Tetragonal Co4Ti4Sn7 from first principles

The starting structure is that of Co4Ti4Ge7 (I4/mmm), with Ge replaced by Sn.

VASP relaxed the atoms and the lattice in PBE, with PBE PAW potentials (Ti_pv, Co, Sn_d), a 520 eV cutoff, Gaussian smearing of 0.1 eV and 5×5×5 k-points along the computed cell's own vectors. The spins are collinear and spin–orbit coupling is left out, so no moment has an orbital part. An atom's moment is the part within a sphere round it, so the atoms' moments needn't add up to the cell's.

Computing times, on virtual CPUs of a shared Intel Xeon server
Method | k-points | Work | Runs | Total CPU time
PBE (VASP) | 5×5×5 | 1 cell of 30 atoms, relaxed | 4 | 12 h
A total includes any relaxation, mostly from another method's geometry, and further runs for band edges, spin states, other properties or references, whose cells and meshes can differ.

The PBE formation energy is against the pure elements, each relaxed by the same method, and has no fitted corrections. In a test on known compounds, such values lay typically 0.05 eV per atom from measured enthalpies, and over 0.18 in one case of ten. It doesn't show whether the crystal is stable against other compounds.

The crystal is tetragonal, I4/mmm (No. 139), with a = 13.894 Å, c = 5.449 Å. These and the sites are of the conventional cell, and the computed one has 30 atoms.

Element | Site | Position | Spin moment in PBE (μB)
Ti | 8h | 0.1380, 0.1380, 0 | 0.00
Ti | 8j | 0, 0.1879, 1/2 | 0.00
Co | 16k | 0.1516, 0.3484, 1/4 | 0.00
Sn | 8h | 0.2987, 0.2987, 0 | 0.00
Sn | 8i | 0, 0.2820, 0 | 0.00
Sn | 8j | 0.1036, 1/2, 0 | 0.00
Sn | 4e | 0, 0, 0.2482 | 0.00

Net spin moment of the 30-atom cell: PBE gives 0.00 μB
Formation energy: PBE gives −0.175 eV/atom
Volume: PBE gives 17.53 Å³ per atom

In PBE the state given has no atom with a moment of 0.1 μB or more, and no gap or one of under 0.1 eV. Its spins started with sizes of 2.5 μB on Co. The crystal was first relaxed from a start with parallel spins, and two other patterns of signs were then tried at that geometry. Both ended with much the same moments as the first. An order that wasn't tried may lie lower. The relaxation kept the symmetry of the atoms and their starting spins. Any distortions of under 0.02 Å were then averaged out.